Relaxed structures from a DFT study of interstitial Ta in Si2ON2 (Cmc21)

They can include metastable forms and reference structures, such as a clean host or a free molecule. Learned potentials proposed many of the starting structures, and made any amorphous part.

A periodic cell (N64O32Si64Ta, atomic moments summing to 0.6 μB), relaxed in r2SCAN:
161
Lattice="-8.8846 0 9.712 8.8846 0 9.712 -8.8846 11.0019 0" pbc="T T T"
N -6.37 7.546 0.695
Si -2.873 1.942 2.433
Si -6.006 7.4 2.377
Si -7.319 10.116 2.385
O -4.443 7.02 2.602
O -8.879 9.852 2.692
N -6.259 8.954 3.044
N 2.085 0.584 3.201
N -1.944 0.694 3.178
N -2.497 3.456 3.177
N -6.964 6.214 3.164
Si -1.554 0.844 4.844
Si -2.863 3.606 4.85
Si 1.607 0.778 4.885
Si -6.023 3.605 4.85
Si -7.261 6.407 4.859
Si -1.626 6.41 4.858
Si -11.752 9.085 4.861
O 0.032 1.158 5.013
O -4.443 3.884 5.1
O -8.855 6.688 5.106
Si -5.691 9.247 5.117
Si -3.201 9.252 5.126
N -6.424 2.095 5.604
N -2.463 2.096 5.602
N 2.517 2.054 5.613
N -6.923 4.863 5.598
N -1.965 4.865 5.598
N -6.287 7.614 5.596
N -2.6 7.616 5.597
N -10.825 10.338 5.604
N -6.983 10.302 5.673
O -4.447 9.331 6.29
Si -6.017 1.946 7.266
Si -2.869 1.946 7.264
Si 2.868 1.912 7.299
Si -7.299 4.701 7.269
Si -1.587 4.702 7.268
Si 1.552 4.664 7.272
Si -11.758 7.412 7.269
Si -5.974 7.447 7.291
Si -2.911 7.447 7.292
Si -10.483 10.185 7.281
Si -7.348 10.161 7.333
Si -1.537 10.162 7.335
O -4.443 1.609 7.487
O -8.867 4.337 7.514
O -0.019 4.337 7.513
O 4.442 1.61 7.557
O -8.927 9.865 7.584
O -4.442 7.035 7.682
N -6.929 0.702 8.027
N -1.955 0.703 8.025
N -6.376 3.449 8.032
N -2.51 3.45 8.032
N 2.489 3.434 8.034
N -10.807 6.18 8.01
N -6.944 6.199 8.03
N -1.94 6.2 8.03
N 1.922 6.18 8.012
N -11.433 8.944 8.011
N 1.931 0.684 8.06
N -6.467 8.904 8.096
N -2.42 8.905 8.096
Si -7.326 0.833 9.688
Si -1.558 0.833 9.686
Si 1.578 0.836 9.729
Si 7.307 0.837 9.73
Si -11.753 3.586 9.707
Si -6.016 3.589 9.703
Si -2.869 3.588 9.702
Si 2.869 3.586 9.707
Si -10.442 6.32 9.682
Si -7.303 6.343 9.701
Si -1.581 6.343 9.702
Si 1.558 6.32 9.684
Si -14.899 9.071 9.692
Si -11.754 9.071 9.691
Si -6.02 9.076 9.729
Si -2.865 9.076 9.729
O 4.442 3.92 9.944
O -8.885 1.174 9.977
O 0.001 1.176 9.975
O -4.442 3.878 9.981
O -8.878 6.656 9.956
O -0.006 6.656 9.957
O -13.326 9.437 10.008
O -4.443 9.406 9.958
N -11.401 7.544 10.404
N -15.85 10.318 10.423
N -10.802 10.318 10.419
N -6.383 2.063 10.464
N -2.502 2.062 10.463
N 2.507 2.078 10.472
N 6.377 2.078 10.473
N -10.815 4.821 10.457
N -6.936 4.823 10.464
N -1.949 4.823 10.463
N 1.93 4.82 10.458
N -6.381 7.566 10.49
N -2.504 7.565 10.49
N -6.945 10.326 10.484
N -1.94 10.326 10.484
Si -6.048 1.929 12.128
Si -2.838 1.929 12.127
Si 2.872 1.941 12.145
Si -10.446 4.691 12.136
Si -7.311 4.681 12.134
Si -1.574 4.68 12.133
Si 1.561 4.691 12.137
Si -11.765 7.4 12.086
Si -10.451 10.116 12.093
Si -7.308 10.18 12.15
Si -1.578 10.179 12.15
Si -6.014 7.421 12.156
Si -2.872 7.421 12.156
O -4.443 1.472 12.41
O 4.442 1.616 12.404
O -8.877 4.337 12.383
O -0.009 4.337 12.382
O -4.443 7.096 12.421
O -8.891 9.852 12.403
N -11.513 8.955 12.746
N -2.088 0.581 12.913
N 1.943 0.693 12.89
N -6.376 3.42 12.891
N -2.509 3.419 12.89
N 2.496 3.455 12.889
N -10.806 6.216 12.875
N -6.949 6.18 12.902
N -1.937 6.179 12.902
N -6.388 8.937 12.903
N -2.497 8.936 12.903
Ta -13.323 10.26 12.954
Si -1.609 0.777 14.597
Si 1.553 0.843 14.556
Si -6.019 3.574 14.58
Si -2.866 3.574 14.579
Si -7.349 6.338 14.571
Si -1.537 6.338 14.57
Si -6.018 9.086 14.573
O -0.034 1.156 14.723
O -4.442 3.911 14.798
O -8.916 6.689 14.817
O -4.443 9.402 14.827
N -2.517 2.054 15.325
N -6.966 4.813 15.307
N -1.919 4.812 15.306
N -6.397 7.571 15.315
N -2.489 7.57 15.315
N -6.945 10.338 15.318
N -10.789 10.303 15.389
Si -2.868 1.912 17.011
Si -1.553 4.664 16.983
Si -6.012 7.412 16.982
Si -7.287 10.185 16.994
O -4.443 7.06 17.221
O -8.843 9.864 17.298
N -2.49 3.434 17.745
N -6.336 8.943 17.725
N -1.93 0.685 17.774

A periodic cell (N64O32Si64Ta, charge +2, atomic moments summing to 2.1 μB), relaxed in r2SCAN:
161
Lattice="-8.8846 0 9.712 8.8846 0 9.712 -8.8846 11.0019 0" pbc="T T T"
N -2.303 2.131 0.787
N -6.392 7.57 0.761
Si -6.034 7.426 2.435
Si -7.311 10.172 2.443
Si -2.828 1.933 2.454
Si -1.645 4.739 2.495
O -8.885 9.85 2.649
O -4.461 7.103 2.681
N -1.92 0.689 3.195
N 1.92 0.689 3.195
N -2.486 3.449 3.21
N -6.958 6.184 3.181
N -6.388 8.94 3.192
Si -6.01 3.587 4.843
Si -1.566 0.827 4.878
Si 1.566 0.827 4.878
Si -2.872 3.589 4.894
Si -7.316 6.337 4.854
Si -1.58 6.357 4.886
Si -11.752 9.082 4.867
Si -6.017 9.082 4.867
O 0 1.169 5.126
O -4.441 3.916 5.11
O -8.884 6.661 5.118
O -4.448 9.418 5.112
N -6.373 2.073 5.596
N -2.496 2.073 5.618
N 2.496 2.072 5.618
N -6.943 4.821 5.6
N -1.935 4.833 5.62
N -6.381 7.568 5.614
N -2.507 7.587 5.626
N -10.819 10.319 5.62
N -6.95 10.319 5.62
Si -5.987 1.921 7.254
Si -2.855 1.923 7.294
Si 2.855 1.923 7.294
Si -7.312 4.675 7.263
Si -1.568 4.678 7.297
Si 1.568 4.678 7.297
Si -11.76 7.425 7.284
Si -6.009 7.425 7.284
Si -2.874 7.425 7.297
Si -10.452 10.167 7.293
Si -7.318 10.167 7.293
Si -1.579 10.163 7.263
O -4.428 1.603 7.541
O 4.428 1.603 7.541
O -8.885 4.336 7.526
O 0 4.342 7.541
O -4.443 7.09 7.546
O -8.885 9.832 7.544
N -6.889 0.667 8.017
N -1.932 0.681 8.041
N 1.932 0.68 8.041
N -6.376 3.432 8.02
N -2.509 3.441 8.042
N 2.508 3.442 8.042
N -10.828 6.174 8.041
N -6.941 6.174 8.041
N -1.937 6.189 8.042
N 1.937 6.189 8.042
N -11.386 8.928 8.046
N -6.383 8.928 8.046
N -2.497 8.935 8.044
Si -7.263 0.765 9.659
Si -1.566 0.823 9.715
Si 1.567 0.823 9.715
Si 7.264 0.765 9.659
Si -6.009 3.58 9.678
Si -2.868 3.577 9.715
Si 2.868 3.577 9.715
Si -1.57 6.329 9.715
Si 1.57 6.329 9.715
Si -10.445 6.362 9.696
Si -7.324 6.362 9.697
Si -14.892 9.062 9.713
Si -11.758 9.078 9.715
Si -6.011 9.077 9.715
Si -2.877 9.062 9.714
O -8.884 1.164 9.789
O 0 1.157 9.975
O -4.463 3.879 9.989
O 4.463 3.879 9.989
O 0 6.648 9.967
O -8.884 6.692 9.966
O -13.328 9.406 9.969
O -4.441 9.405 9.97
N -6.581 2.131 10.498
N -2.507 2.064 10.455
N 2.507 2.064 10.455
Ta -8.885 3.235 10.487
N -10.713 4.764 10.457
N -7.056 4.764 10.457
N -1.955 4.821 10.467
N 1.955 4.821 10.467
N -11.405 7.547 10.472
N -6.365 7.547 10.472
N -2.493 7.569 10.473
N -15.821 10.318 10.472
N -10.823 10.311 10.465
N -6.946 10.311 10.465
N -1.949 10.319 10.472
Si -2.888 1.927 12.124
Si 2.887 1.927 12.124
Si -1.571 4.67 12.138
Si 1.57 4.67 12.138
Si -2.852 7.426 12.148
Si -11.788 7.459 12.149
Si -5.982 7.459 12.149
Si -10.458 10.185 12.14
Si -7.312 10.184 12.14
Si -6.057 1.932 12.166
Si -7.239 4.739 12.207
Si -1.574 10.172 12.155
O -4.482 1.616 12.305
O 4.481 1.617 12.305
O -8.885 4.495 12.325
O 0 4.331 12.378
O -4.424 7.103 12.393
O -8.885 9.869 12.401
N -1.967 0.691 12.888
N 1.967 0.691 12.888
N -6.398 3.449 12.922
N -2.52 3.436 12.882
N 2.52 3.437 12.882
N -10.869 6.223 12.923
N -6.9 6.223 12.924
N -1.927 6.184 12.893
N -2.496 8.94 12.903
N -11.398 8.953 12.896
N -6.371 8.953 12.896
Si -1.572 0.838 14.555
Si 1.572 0.838 14.555
Si -6.012 3.588 14.605
Si -2.874 3.587 14.555
Si -1.567 6.337 14.565
Si -7.304 6.356 14.598
Si -11.765 9.092 14.571
Si -6.004 9.092 14.571
O 0 1.166 14.798
O -4.443 3.917 14.822
O -8.884 6.67 14.796
O -4.436 9.418 14.824
N -2.511 2.073 15.308
N -6.95 4.833 15.332
N -1.942 4.821 15.312
N -6.377 7.587 15.338
N -2.503 7.568 15.326
N -10.823 10.326 15.309
N -6.947 10.326 15.31
Si -2.898 1.922 16.966
Si -1.573 4.675 16.975
Si -6.01 7.425 17.009
Si -7.306 10.162 16.975
O -4.442 7.09 17.258
O -8.885 9.89 17.251
N -1.996 0.668 17.729
N -2.509 3.432 17.731
N -6.388 8.935 17.756
Si -2.876 3.58 19.39

A periodic cell (N64O32Si64Ta, charge +4, atomic moments summing to 0.8 μB), relaxed in r2SCAN:
161
Lattice="-8.8846 0 9.712 8.8846 0 9.712 -8.8846 11.0019 0" pbc="T T T"
N -2.305 2.177 0.777
N -6.388 7.566 0.771
Si -6.011 7.41 2.443
Si -2.842 1.925 2.465
Si -1.658 4.692 2.462
Si -10.455 10.163 2.457
Si -7.314 10.163 2.457
O -4.434 7.067 2.689
O -8.885 9.839 2.666
N -1.905 0.698 3.186
N 1.906 0.698 3.186
N -2.511 3.449 3.207
N -6.939 6.172 3.206
N -6.367 8.937 3.183
Si -1.566 0.831 4.883
Si 1.566 0.831 4.883
Si -6.044 3.574 4.856
Si -2.907 3.592 4.905
Si -7.327 6.338 4.867
Si -1.574 6.34 4.882
Si -11.762 9.081 4.862
Si -6.007 9.081 4.862
O 0 1.184 5.123
O -4.478 3.936 5.127
O -8.884 6.694 5.137
O -4.441 9.416 5.113
N -6.381 2.057 5.603
N -2.524 2.069 5.611
N 2.524 2.069 5.611
N -7.038 4.785 5.64
N -1.944 4.823 5.611
N -6.367 7.557 5.608
N -2.512 7.569 5.611
N -10.819 10.315 5.61
N -6.949 10.315 5.61
Si -5.977 1.893 7.245
Si -2.851 1.916 7.297
Si 2.851 1.916 7.297
Si -7.286 4.674 7.316
Si -1.566 4.676 7.293
Si 1.566 4.676 7.292
Si -11.78 7.439 7.271
Si -5.989 7.439 7.271
Si -2.869 7.411 7.291
Si -1.573 10.149 7.269
Si -10.448 10.163 7.286
Si -7.321 10.163 7.286
O 0 4.333 7.522
O -8.884 9.81 7.54
O -4.428 1.593 7.564
O 4.428 1.594 7.564
O -4.439 7.073 7.553
N -6.92 0.677 8.027
N -1.926 0.675 8.037
N 1.927 0.675 8.037
N -6.367 3.411 8.035
N -2.508 3.439 8.039
N 2.508 3.439 8.039
O -8.884 4.258 7.972
N -10.816 6.191 8.031
N -6.953 6.191 8.031
N -1.933 6.183 8.045
N 1.934 6.183 8.045
N -11.396 8.929 8.043
N -6.373 8.929 8.043
N -2.495 8.927 8.043
Si -7.234 0.786 9.673
Si -1.562 0.816 9.712
Si 1.563 0.817 9.712
Si 7.234 0.786 9.673
Si -5.924 3.581 9.667
Si -2.817 3.579 9.719
Si 2.817 3.579 9.719
Si 5.925 3.581 9.667
Si -1.56 6.334 9.719
Si 1.56 6.334 9.719
Si -10.462 6.404 9.681
Si -7.307 6.404 9.681
Si -14.907 9.057 9.714
Si -11.781 9.097 9.708
Si -5.988 9.097 9.708
Si -2.862 9.056 9.714
O -8.884 1.39 9.854
O 0 1.142 9.98
O -4.416 3.915 10.011
O 4.417 3.916 10.011
O -8.884 6.613 9.982
O 0 6.683 9.97
O -13.348 9.421 9.976
O -4.421 9.42 9.976
Ta -8.884 3.421 10.078
N -10.701 4.747 10.392
N -7.067 4.747 10.392
N -2.493 2.063 10.457
N 2.494 2.064 10.456
N -6.579 2.177 10.489
N -1.925 4.824 10.477
N 1.925 4.824 10.477
N -11.415 7.555 10.467
N -6.354 7.555 10.467
N -2.497 7.566 10.483
N -15.853 10.333 10.472
N -10.831 10.307 10.464
N -6.938 10.307 10.465
N -1.916 10.333 10.471
O -8.884 4.176 12.035
Si -2.87 1.922 12.125
Si 2.871 1.922 12.124
Si -10.456 10.175 12.137
Si -7.314 10.176 12.137
Si -6.042 1.925 12.177
Si -7.226 4.692 12.174
Si -1.563 4.669 12.151
Si 1.563 4.67 12.151
Si -11.766 7.445 12.151
Si -6.003 7.445 12.151
Si -2.873 7.41 12.155
O -4.473 1.609 12.271
O 4.474 1.609 12.271
O 0 4.336 12.42
O -4.451 7.067 12.401
O -8.885 9.858 12.391
N -1.969 0.676 12.892
N 1.97 0.676 12.891
N -6.372 3.449 12.919
N -2.508 3.429 12.895
N 2.509 3.429 12.895
N -10.784 6.192 12.88
N -6.984 6.192 12.88
N -1.946 6.172 12.918
N -11.381 8.932 12.897
N -6.388 8.933 12.897
N -2.518 8.936 12.895
Si -1.566 0.819 14.553
Si 1.567 0.82 14.553
Si -5.977 3.592 14.617
Si -2.84 3.574 14.569
Si -7.31 6.34 14.594
Si -1.556 6.337 14.58
Si -11.76 9.084 14.57
Si -6.009 9.084 14.57
O 0 1.165 14.807
O -4.406 3.936 14.839
O -8.884 6.654 14.799
O -4.444 9.416 14.826
N -2.502 2.057 15.315
N -6.941 4.823 15.323
N -6.372 7.569 15.324
N -2.517 7.557 15.321
N -10.815 10.315 15.318
N -6.954 10.315 15.318
N -1.845 4.785 15.352
Si -2.907 1.894 16.957
Si -1.598 4.674 17.028
Si -6.015 7.411 17.003
Si -7.312 10.149 16.981
O -4.446 7.073 17.266
O -8.885 9.893 17.283
N -1.964 0.678 17.739
N -2.518 3.411 17.747
N -6.389 8.927 17.755

A periodic cell (N64O32Si64Ta, charge +3, atomic moments summing to 1.5 μB), relaxed in r2SCAN:
161
Lattice="-8.8846 0 9.712 8.8846 0 9.712 -8.8846 11.0019 0" pbc="T T T"
N -6.398 7.575 0.767
Si -2.874 1.919 2.429
Si -1.579 4.669 2.438
Si -6.019 7.416 2.454
O -8.838 9.865 2.547
Si -7.265 10.188 2.467
O -4.443 7.095 2.643
N -1.918 0.685 3.171
N 1.941 0.705 3.216
N -2.51 3.432 3.185
N -6.952 6.187 3.19
N -6.35 8.947 3.196
Si -1.577 0.836 4.845
Si -11.757 9.087 4.84
Si 1.557 0.841 4.907
Si -6.008 3.588 4.853
Si -2.878 3.589 4.853
Si -7.316 6.331 4.868
Si -1.57 6.332 4.868
Si -6.008 9.08 4.888
Si -2.878 9.08 4.888
O -0.01 1.173 5.12
O -4.443 3.918 5.125
O -8.882 6.673 5.115
O -4.443 9.43 5.132
N -6.363 2.064 5.603
N -2.523 2.065 5.603
N 2.507 2.081 5.62
N -6.95 4.814 5.612
N -1.936 4.815 5.612
N -6.377 7.566 5.617
N -2.509 7.566 5.617
N -10.823 10.324 5.6
N -6.952 10.322 5.619
Si -6.012 1.927 7.264
Si -2.874 1.928 7.264
Si 2.874 1.929 7.301
Si -7.325 4.675 7.279
Si -1.563 4.676 7.279
Si 1.566 4.671 7.296
Si -11.75 7.407 7.266
Si -6.009 7.415 7.292
Si -2.877 7.416 7.292
Si -10.434 10.171 7.252
Si -7.302 10.172 7.299
Si -1.585 10.173 7.299
O 4.441 1.587 7.54
O -4.443 7.077 7.545
O -4.443 1.559 7.595
O -8.886 4.334 7.551
O -0.001 4.333 7.551
O -8.879 9.859 7.556
N -6.931 0.674 8.032
N -1.955 0.675 8.032
N 1.924 0.695 8.041
N -6.387 3.423 8.041
N -2.501 3.424 8.04
N 2.506 3.44 8.045
N -10.829 6.185 8.046
N -6.943 6.173 8.045
N -1.943 6.174 8.045
N 1.942 6.184 8.046
N -11.349 8.927 8.025
N -6.379 8.929 8.04
N -2.508 8.93 8.04
Si -7.334 0.847 9.673
Si -1.552 0.848 9.673
Si 1.585 0.828 9.717
Si 7.297 0.829 9.716
Si -11.761 3.581 9.72
Si -6.004 3.628 9.689
Si -2.884 3.628 9.689
Si 2.874 3.581 9.719
Si -10.447 6.308 9.714
Si -7.318 6.332 9.712
Si -1.569 6.332 9.712
Si 1.56 6.307 9.714
Si -14.967 9.013 9.668
Si -11.689 9.014 9.667
Si -6.008 9.073 9.713
Si -2.878 9.074 9.713
O -13.328 9.476 9.847
O -8.867 1.133 10.004
O -0.019 1.133 10.004
O -4.444 3.941 9.968
O 4.441 3.907 9.976
O -8.887 6.66 9.974
O 0 6.659 9.974
O -4.443 9.406 9.975
Ta -4.443 0.464 10.417
N -6.232 2.003 10.448
N -2.655 2.003 10.447
N 2.488 2.073 10.471
N 6.395 2.074 10.471
N -10.83 4.82 10.476
N -6.968 4.795 10.472
N -1.92 4.795 10.472
N 1.942 4.818 10.476
N -11.373 7.576 10.48
N -6.38 7.558 10.466
N -2.506 7.559 10.466
N -6.949 10.316 10.452
N -1.938 10.317 10.452
N -15.569 10.429 10.507
N -11.087 10.429 10.507
Si 2.872 1.919 12.141
Si -6.015 7.435 12.141
Si -2.871 7.436 12.14
Si -7.33 10.178 12.119
Si -1.557 10.179 12.119
Si -6.093 1.98 12.213
Si -2.794 1.98 12.213
Si -7.335 4.707 12.152
Si -1.553 4.707 12.152
Si 1.576 4.668 12.15
Si -11.752 7.417 12.166
Si -10.506 10.189 12.179
O -4.443 1.558 12.257
O -8.934 9.865 12.26
O 4.442 1.581 12.388
O -8.889 4.336 12.401
O 0.002 4.336 12.401
O -4.443 7.125 12.407
N -1.943 0.706 12.927
N 1.917 0.684 12.883
N 2.508 3.432 12.897
N -6.379 3.472 12.913
N -2.509 3.473 12.913
N -10.818 6.188 12.902
N -6.949 6.198 12.897
N -1.936 6.199 12.897
N -11.421 8.948 12.908
N -6.421 8.939 12.89
N -2.465 8.94 12.889
Si -1.559 0.842 14.619
Si 1.576 0.835 14.557
Si -6.019 3.607 14.608
Si -2.867 3.607 14.609
Si -7.322 6.345 14.571
Si -1.564 6.345 14.571
Si -6.014 9.087 14.552
O 0.009 1.173 14.832
O -4.443 3.921 14.812
O -8.888 6.673 14.827
O -4.443 9.42 14.795
N -2.509 2.082 15.332
N -6.955 4.836 15.334
N -1.932 4.836 15.334
N -6.376 7.576 15.315
N -2.509 7.577 15.315
N -10.819 10.323 15.331
N -6.948 10.323 15.312
Si -2.876 1.93 17.013
Si -1.569 4.671 17.008
Si -6.021 7.407 16.978
Si -7.338 10.171 16.965
O -4.443 7.147 17.27
O -8.893 9.86 17.268
N -6.423 8.926 17.737
N -1.927 0.695 17.753
N -2.509 3.441 17.757

A periodic cell (N32O16Si32Ta, charge +1, atomic moments summing to 1.4 μB), relaxed in r2SCAN:
81
Lattice="8.8846 -5.5009 0 -8.8846 -5.5009 0 0 -5.5009 -9.712" pbc="T T T"
O 0.008 -15.337 -9.47
O -4.437 -12.611 -9.472
O 4.448 -12.564 -9.468
O 0.003 -9.836 -9.469
N -2.477 -14.425 -8.981
N 2.51 -14.422 -9.001
N -6.943 -11.673 -8.977
N -1.93 -11.674 -8.979
N 1.945 -11.675 -9.001
N 6.951 -11.675 -9.004
N -2.499 -8.922 -9.003
N 2.488 -8.923 -8.981
Si 1.583 -11.859 -7.338
Si -1.546 -11.797 -7.314
Si -5.988 -9.1 -7.338
Si -2.885 -9.1 -7.34
Si 2.833 -9.019 -7.331
Si 6.061 -9.019 -7.332
Si -1.572 -6.358 -7.34
Si 1.557 -6.296 -7.313
O -4.437 -9.496 -7.096
O 4.447 -9.428 -7.062
O 0.032 -12.147 -7.03
O -0.021 -6.644 -7.031
Ta 4.448 -11.588 -6.666
N -2.468 -13.053 -6.554
N 2.689 -13.011 -6.608
N -6.964 -10.28 -6.573
N -1.908 -10.28 -6.575
N 2.479 -7.552 -6.553
N -2.677 -7.511 -6.612
N 2.148 -10.404 -6.536
N 6.746 -10.405 -6.537
Si 1.627 -10.193 -4.857
Si -1.553 -10.126 -4.89
Si 2.869 -7.394 -4.871
Si 6.027 -7.394 -4.872
Si -1.618 -4.693 -4.858
Si 1.564 -4.627 -4.889
O 0.049 -9.844 -4.742
Si -5.749 -7.344 -4.705
Si -3.13 -7.343 -4.706
O 4.448 -7.067 -4.681
O -0.039 -4.348 -4.742
N -2.511 -8.915 -4.152
N -1.92 -11.656 -4.146
N 1.984 -11.68 -4.105
N -6.367 -8.914 -4.149
N 2.523 -8.918 -4.133
N 6.373 -8.919 -4.134
N -1.976 -6.18 -4.105
N 1.933 -6.155 -4.144
O -4.439 -7.325 -3.633
Si -2.901 -9.076 -2.467
Si 2.88 -9.078 -2.454
Si 1.573 -6.31 -2.468
Si 7.322 -6.31 -2.469
Si -2.869 -3.577 -2.455
Si 2.91 -3.575 -2.466
Si -7.306 -6.337 -2.442
Si -1.569 -6.337 -2.443
O 0.003 -12.151 -2.217
O 4.448 -9.404 -2.191
O 0.007 -6.65 -2.219
O 4.447 -4.01 -2.119
N -1.922 -10.303 -1.717
N 1.944 -10.314 -1.7
N -6.409 -7.586 -1.678
N -2.466 -7.587 -1.679
N 2.513 -7.555 -1.72
N 6.382 -7.555 -1.722
N -1.933 -4.813 -1.701
N 1.932 -4.803 -1.716
Si 2.872 -7.416 -0.055
Si 1.566 -4.659 -0.054
Si 7.33 -4.659 -0.056
Si -2.861 -1.915 -0.057
Si -2.86 -7.41 -0.034
Si -7.309 -4.663 -0.035
Si -1.564 -4.664 -0.036
Si 2.871 -1.908 -0.034

A periodic cell (N32O16Si32Ta, charge +1, atomic moments summing to 1.4 μB), relaxed in r2SCAN:
81
Lattice="8.8846 -5.5009 0 -8.8846 -5.5009 0 0 -5.5009 -9.712" pbc="T T T"
Si -5.775 -12.83 -9.559
O -0.001 -9.9 -9.635
O -0.057 -15.354 -9.537
Si -3.18 -12.861 -9.531
O 4.452 -12.654 -9.452
N -2.613 -14.468 -9.013
N 2.459 -14.435 -8.986
N -6.941 -11.668 -8.975
N -1.958 -11.738 -8.968
N 1.966 -11.676 -9.002
N 6.934 -11.723 -9.015
N -2.486 -8.994 -9.001
N 2.53 -8.915 -9.003
O -4.485 -12.722 -8.46
Si -1.552 -11.894 -7.312
Si 1.591 -11.83 -7.328
Si -6.013 -9.097 -7.32
Si -2.871 -9.143 -7.327
Si 2.892 -9.073 -7.318
Si 5.965 -9.119 -7.32
Si -1.582 -6.363 -7.342
Si 1.559 -6.34 -7.307
O 0.029 -12.192 -7.081
O -4.446 -9.45 -7.087
O -0.014 -6.672 -7.083
O 4.424 -9.491 -6.95
N 2.548 -13.062 -6.568
N -1.935 -10.374 -6.568
N 6.936 -10.358 -6.587
N -6.956 -10.318 -6.557
N 1.926 -10.317 -6.577
N -2.517 -7.612 -6.587
N -2.439 -13.147 -6.542
N 2.44 -7.595 -6.534
Si -1.566 -10.238 -4.908
Si 1.564 -10.168 -4.912
Si -2.834 -7.465 -4.918
Si 6.021 -7.48 -4.905
Si -6.007 -7.412 -4.899
Si 2.875 -7.435 -4.901
Si -1.552 -4.703 -4.931
Si 1.58 -4.674 -4.891
O -0.008 -9.884 -4.617
O 4.454 -7.15 -4.647
O 0.007 -4.356 -4.622
O -4.412 -7.074 -4.538
N -2.507 -8.993 -4.176
N -1.872 -6.236 -4.169
N -1.949 -11.739 -4.136
N 1.951 -11.676 -4.125
N 6.374 -9 -4.138
N -6.381 -8.92 -4.137
N 2.485 -8.937 -4.126
N 2 -6.167 -4.13
Si -2.787 -9.093 -2.498
Si 2.83 -9.102 -2.468
Si -1.431 -6.376 -2.508
Si 7.257 -6.39 -2.465
Si -7.398 -6.312 -2.466
Si 1.69 -6.315 -2.462
Si -2.881 -3.647 -2.487
Si 2.843 -3.524 -2.469
O -4.413 -8.968 -2.214
O 8.835 -6.714 -2.194
O 0.116 -6.628 -2.187
O -4.474 -4.197 -2.239
Ta -4.312 -6.544 -1.916
N -2.416 -7.575 -1.782
N -2.024 -10.383 -1.71
N 1.901 -10.321 -1.702
N 2.604 -7.577 -1.715
N 6.318 -7.646 -1.721
N -6.328 -7.469 -1.723
N -2.055 -4.952 -1.715
N 2.058 -4.808 -1.698
Si 2.882 -7.436 -0.012
Si -1.583 -4.76 -0.028
Si -7.361 -4.681 -0.009
Si 1.609 -4.651 -0.03
Si 7.243 -4.677 -0.026
Si -2.872 -1.979 -0.02

A periodic cell (N32O16Si32Ta, charge -1), relaxed in r2SCAN:
81
Lattice="8.8846 -5.5009 0 -8.8846 -5.5009 0 0 -5.5009 -9.712" pbc="T T T"
Si 2.885 -12.93 -9.709
Si -1.56 -10.166 -9.689
Si -7.416 -10.12 -9.668
O -4.467 -12.555 -9.484
O -0.11 -15.35 -9.392
O 0.012 -9.841 -9.418
O 4.415 -12.525 -9.293
N -2.595 -14.452 -8.988
N -1.945 -11.694 -8.954
N 1.931 -11.672 -8.974
N 6.891 -11.728 -8.987
N 2.491 -8.899 -8.986
N 2.346 -14.364 -8.887
N -6.986 -11.639 -8.948
N -2.44 -8.92 -8.895
Si -1.598 -11.837 -7.291
Si 1.539 -11.812 -7.318
Si -2.897 -9.085 -7.274
Si 5.971 -9.082 -7.307
Si -6.065 -9.044 -7.27
Si 2.815 -9.034 -7.307
Si -1.613 -6.347 -7.326
Si 1.527 -6.285 -7.291
O -0.023 -12.162 -7.025
O -4.486 -9.373 -7.04
O 4.387 -9.403 -7.018
O -0.039 -6.645 -7.036
N -2.536 -13.07 -6.573
N 1.862 -10.287 -6.588
N 6.906 -10.338 -6.576
N 2.477 -7.506 -6.585
N 2.488 -13.018 -6.501
N -6.989 -10.282 -6.507
N -1.995 -10.34 -6.51
N -2.529 -7.571 -6.507
Si 1.508 -10.083 -4.916
Si 2.825 -7.372 -4.899
Si 5.97 -7.438 -4.89
Si -1.601 -4.639 -4.901
Si -1.632 -10.209 -4.841
Si -6.053 -7.381 -4.841
Si -2.845 -7.428 -4.84
Si 1.534 -4.64 -4.837
O 4.404 -7.032 -4.712
O -0.059 -9.864 -4.603
O -0.04 -4.288 -4.614
O -4.444 -6.967 -4.55
N 2.503 -8.897 -4.263
N 6.233 -8.986 -4.239
N -1.99 -11.721 -4.107
N 2.052 -11.54 -4.077
N -6.414 -8.88 -4.092
N -2.554 -8.946 -4.096
N -1.967 -6.151 -4.101
N 1.914 -6.148 -4.102
Ta 4.305 -10.144 -4.046
Si -2.892 -9.089 -2.407
Si 1.6 -6.383 -2.414
Si 7.234 -6.428 -2.424
Si -1.575 -6.288 -2.398
Si -7.34 -6.231 -2.393
Si 2.824 -3.544 -2.405
O -0.03 -12.152 -2.281
O -4.481 -9.355 -2.185
O 0.002 -6.665 -2.208
Si -3.292 -3.809 -2.208
Si 3.216 -9.249 -2.127
N -2.001 -10.371 -1.687
N -2.494 -7.575 -1.68
N 2.567 -7.585 -1.673
N 6.279 -7.648 -1.696
N -6.434 -7.524 -1.672
N 1.924 -4.817 -1.684
N 1.827 -10.252 -1.599
N -1.921 -4.809 -1.625
O -4.457 -3.801 -0.911
Si -2.896 -7.408 -0.012
Si 1.57 -4.664 -0.007
Si 7.225 -4.71 -0.007
Si -2.96 -1.989 -0.024
Si 2.838 -1.862 -0.002
